Relaxed structures: Ga2SnBi2

Superlattices of Ga2SnBi2 and Al2SnBi2 were built with (001) interfaces. Each has n planes of Ga and then n of Al, and n was varied. Indices refer to the conventional cell of the ordered crystal (I4/mmm). Each stands free: its atoms and lattice relaxed, so the two kinds of layer share one in-plane lattice. The two pure crystals are given unstrained, in the same structure.

Ga2SnBi2 (I4/mmm), relaxed in PBEsol+D3 (GPAW):
{"group": "I4/mmm", "cell": {"a": 3.815, "c": 17.015}, "sites": [["Bi", "4e", 0, 0, 0.3945], ["Ga", "4d", 0, 0.5, 0.25], ["Sn", "2a", 0, 0, 0]]}

Ga2SnBi2 (I4/mmm), relaxed in r2SCAN (VASP):
{"group": "I4/mmm", "cell": {"a": 3.852, "c": 17.677}, "sites": [["Bi", "4e", 0, 0, 0.3957], ["Ga", "4d", 0, 0.5, 0.25], ["Sn", "2a", 0, 0, 0]]}

Ga2SnBi2 (I4/mmm), relaxed in vdW-DF-cx (SIESTA):
{"group": "I4/mmm", "cell": {"a": 3.894, "c": 17.628}, "sites": [["Bi", "4e", 0, 0, 0.3955], ["Ga", "4d", 0, 0.5, 0.25], ["Sn", "2a", 0, 0, 0]]}

AlGaSnBi2 (P4/nmm), 1 + 1 superlattice, relaxed in PBEsol+D3 (GPAW):
{"group": "P4/nmm", "origin": 2, "cell": {"a": 3.878, "c": 16.579}, "sites": [["Al", "2a", 0.25, 0.75, 0], ["Bi", "2c", 0.25, 0.25, 0.6448], ["Bi", "2c", 0.25, 0.25, 0.8616], ["Ga", "2b", 0.25, 0.75, 0.5], ["Sn", "2c", 0.25, 0.25, 0.2508]]}

AlGaSnBi2 (P4/nmm), 1 + 1 superlattice, relaxed in vdW-DF-cx (SIESTA):
{"group": "P4/nmm", "origin": 2, "cell": {"a": 3.979, "c": 16.947}, "sites": [["Al", "2a", 0.25, 0.75, 0], ["Bi", "2c", 0.25, 0.25, 0.6481], ["Bi", "2c", 0.25, 0.25, 0.8663], ["Ga", "2b", 0.25, 0.75, 0.5], ["Sn", "2c", 0.25, 0.25, 0.2518]]}

Al2SnBi2 (I4/mmm), unstable to distortion according to a learned potential, relaxed in r2SCAN (VASP) (doubtful: it relaxed to a cell whose proportions differ from the given one's by over 8%):
{"group": "I4/mmm", "cell": {"a": 4.103, "c": 15.961}, "sites": [["Al", "4d", 0, 0.5, 0.25], ["Bi", "4e", 0, 0, 0.3825], ["Sn", "2a", 0, 0, 0]]}

Al2SnBi2 (I4/mmm), unstable to distortion according to a learned potential, relaxed in vdW-DF-cx (SIESTA):
{"group": "I4/mmm", "cell": {"a": 3.976, "c": 16.792}, "sites": [["Al", "4d", 0, 0.5, 0.25], ["Bi", "4e", 0, 0, 0.389], ["Sn", "2a", 0, 0, 0]]}
